Relaxed structures: Hf5Ge3

In Hf5Ge3, one Hf atom in 20 (8-fold site) was replaced by In or La. All runs used one cell of 32 atoms, in which the atoms and the lattice relaxed.

Hf5Ge3 (P63/mcm), relaxed in optPBE-vdW (VASP):
{"group": "P6_3/mcm", "cell": {"a": 8.002, "c": 5.568}, "sites": [["Ge", "6g", 0, 0.3893, 0.75], ["Hf", "4d", "1/3", "2/3", 0], ["Hf", "6g", 0, 0.2517, 0.25]]}

Hf5Ge3 (P63/mcm), relaxed in r2SCAN+D3(BJ)-ATM+SOC (our DFT code):
{"group": "P6_3/mcm", "cell": {"a": 7.928, "c": 5.51}, "sites": [["Ge", "6g", 0, 0.3895, 0.75], ["Hf", "4d", "1/3", "2/3", 0], ["Hf", "6g", 0, 0.2522, 0.25]]}

In substituting for Hf (8-fold site) in Hf5Ge3 (P63/mcm), 1 in 20, relaxed in r2SCAN (our DFT code):
{"group": "P312", "cell": {"a": 7.965, "c": 11.102}, "sites": [["Ge", "6l", 0.0014, 0.3899, 0.3769], ["Ge", "6l", 0.3917, 0.0084, 0.8703], ["Hf", "1d", "1/3", "2/3", 0.5], ["Hf", "1e", "2/3", "1/3", 0], ["Hf", "1f", "2/3", "1/3", 0.5], ["Hf", "2h", "1/3", "2/3", 0.2485], ["Hf", "2i", "2/3", "1/3", 0.2526], ["Hf", "6l", 0.0013, 0.2527, 0.1252], ["Hf", "6l", 0.2519, 0.0002, 0.6254], ["In", "1c", "1/3", "2/3", 0]]}

In substituting for Hf (8-fold site) in Hf5Ge3 (P63/mcm), 1 in 20, relaxed in PBEsol (our DFT code):
{"group": "P312", "cell": {"a": 7.914, "c": 11.017}, "sites": [["Ge", "6l", 0.0014, 0.3909, 0.3767], ["Ge", "6l", 0.3928, 0.0084, 0.8704], ["Hf", "1d", "1/3", "2/3", 0.5], ["Hf", "1e", "2/3", "1/3", 0], ["Hf", "1f", "2/3", "1/3", 0.5], ["Hf", "2h", "1/3", "2/3", 0.2486], ["Hf", "2i", "2/3", "1/3", 0.2526], ["Hf", "6l", 0.0014, 0.2515, 0.1251], ["Hf", "6l", 0.251, 0.0001, 0.6254], ["In", "1c", "1/3", "2/3", 0]]}

In substituting for Hf (8-fold site) in Hf5Ge3 (P63/mcm), 1 in 20, relaxed in optPBE-vdW (VASP):
{"group": "P312", "cell": {"a": 8.015, "c": 11.171}, "sites": [["Ge", "6l", 0.0015, 0.3899, 0.3769], ["Ge", "6l", 0.3919, 0.009, 0.87], ["Hf", "1d", "1/3", "2/3", 0.5], ["Hf", "1e", "2/3", "1/3", 0], ["Hf", "1f", "2/3", "1/3", 0.5], ["Hf", "2h", "1/3", "2/3", 0.2482], ["Hf", "2i", "2/3", "1/3", 0.2527], ["Hf", "6l", 0.0015, 0.2513, 0.1252], ["Hf", "6l", 0.251, 0.0003, 0.6255], ["In", "1c", "1/3", "2/3", 0]]}

In substituting for Hf (8-fold site) in Hf5Ge3 (P63/mcm), 1 in 20, relaxed in r2SCAN+D3(BJ)-ATM+SOC (our DFT code):
{"group": "P312", "cell": {"a": 7.935, "c": 11.057}, "sites": [["Ge", "6l", 0.0015, 0.3903, 0.3768], ["Ge", "6l", 0.392, 0.0082, 0.8704], ["Hf", "1d", "1/3", "2/3", 0.5], ["Hf", "1e", "2/3", "1/3", 0], ["Hf", "1f", "2/3", "1/3", 0.5], ["Hf", "2h", "1/3", "2/3", 0.2485], ["Hf", "2i", "2/3", "1/3", 0.2527], ["Hf", "6l", 0.0013, 0.2521, 0.1249], ["Hf", "6l", 0.2512, 0.0003, 0.6256], ["In", "1c", "1/3", "2/3", 0]]}

In substituting for Hf (8-fold site) in Hf5Ge3 (P63/mcm), 1 in 20, relaxed in HSE06 (our DFT code):
{"group": "P312", "cell": {"a": 7.976, "c": 11.121}, "sites": [["Ge", "6l", 0.0014, 0.3903, 0.377], ["Ge", "6l", 0.3922, 0.0084, 0.8703], ["Hf", "1d", "1/3", "2/3", 0.5], ["Hf", "1e", "2/3", "1/3", 0], ["Hf", "1f", "2/3", "1/3", 0.5], ["Hf", "2h", "1/3", "2/3", 0.2481], ["Hf", "2i", "2/3", "1/3", 0.2525], ["Hf", "6l", 0.001, 0.2528, 0.1252], ["Hf", "6l", 0.2519, 0.0002, 0.6255], ["In", "1c", "1/3", "2/3", 0]]}

La substituting for Hf (8-fold site) in Hf5Ge3 (P63/mcm), 1 in 20, relaxed in r2SCAN (our DFT code):
{"group": "P312", "cell": {"a": 8.009, "c": 11.191}, "sites": [["Ge", "6l", 0.0001, 0.3887, 0.3765], ["Ge", "6l", 0.3899, 0.0094, 0.8666], ["Hf", "1d", "1/3", "2/3", 0.5], ["Hf", "1e", "2/3", "1/3", 0], ["Hf", "1f", "2/3", "1/3", 0.5], ["Hf", "2h", "1/3", "2/3", 0.2521], ["Hf", "2i", "2/3", "1/3", 0.2533], ["Hf", "6l", 0.0018, 0.2519, 0.13], ["Hf", "6l", 0.2534, 0.0008, 0.6219], ["La", "1c", "1/3", "2/3", 0]]}

La substituting for Hf (8-fold site) in Hf5Ge3 (P63/mcm), 1 in 20, relaxed in PBEsol (our DFT code):
{"group": "P312", "cell": {"a": 7.956, "c": 11.09}, "sites": [["Ge", "6l", 0.0003, 0.3898, 0.3764], ["Ge", "6l", 0.391, 0.0093, 0.8669], ["Hf", "1d", "1/3", "2/3", 0.5], ["Hf", "1e", "2/3", "1/3", 0], ["Hf", "1f", "2/3", "1/3", 0.5], ["Hf", "2h", "1/3", "2/3", 0.2514], ["Hf", "2i", "2/3", "1/3", 0.2532], ["Hf", "6l", 0.0019, 0.2514, 0.129], ["Hf", "6l", 0.2523, 0.0008, 0.6221], ["La", "1c", "1/3", "2/3", 0]]}

La substituting for Hf (8-fold site) in Hf5Ge3 (P63/mcm), 1 in 20, relaxed in optPBE-vdW (VASP):
{"group": "P312", "cell": {"a": 8.053, "c": 11.263}, "sites": [["Ge", "6l", 0.3886, 0, 0.3765], ["Ge", "6l", 0.3902, 0.0092, 0.8669], ["Hf", "1d", "1/3", "2/3", 0.5], ["Hf", "1e", "2/3", "1/3", 0], ["Hf", "1f", "2/3", "1/3", 0.5], ["Hf", "2h", "1/3", "2/3", 0.2528], ["Hf", "2i", "2/3", "1/3", 0.253], ["Hf", "6l", 0.0019, 0.2504, 0.1301], ["Hf", "6l", 0.2524, 0.0007, 0.6218], ["La", "1c", "1/3", "2/3", 0]]}

La substituting for Hf (8-fold site) in Hf5Ge3 (P63/mcm), 1 in 20, relaxed in r2SCAN+D3(BJ)-ATM+SOC (our DFT code):
{"group": "P312", "cell": {"a": 7.98, "c": 11.145}, "sites": [["Ge", "6l", 0.0003, 0.389, 0.3765], ["Ge", "6l", 0.3901, 0.0094, 0.8665], ["Hf", "1d", "1/3", "2/3", 0.5], ["Hf", "1e", "2/3", "1/3", 0], ["Hf", "1f", "2/3", "1/3", 0.5], ["Hf", "2h", "1/3", "2/3", 0.2519], ["Hf", "2i", "2/3", "1/3", 0.2532], ["Hf", "6l", 0.0018, 0.2513, 0.1298], ["Hf", "6l", 0.2527, 0.0009, 0.6219], ["La", "1c", "1/3", "2/3", 0]]}

La substituting for Hf (8-fold site) in Hf5Ge3 (P63/mcm), 1 in 20, relaxed in HSE06 (our DFT code):
{"group": "P312", "cell": {"a": 8.018, "c": 11.211}, "sites": [["Ge", "6l", 0.3892, 0.0001, 0.3765], ["Ge", "6l", 0.3904, 0.0087, 0.867], ["Hf", "1d", "1/3", "2/3", 0.5], ["Hf", "1e", "2/3", "1/3", 0], ["Hf", "1f", "2/3", "1/3", 0.5], ["Hf", "2h", "1/3", "2/3", 0.2523], ["Hf", "2i", "2/3", "1/3", 0.253], ["Hf", "6l", 0.0014, 0.252, 0.1299], ["Hf", "6l", 0.2535, 0.0007, 0.6218], ["La", "1c", "1/3", "2/3", 0]]}
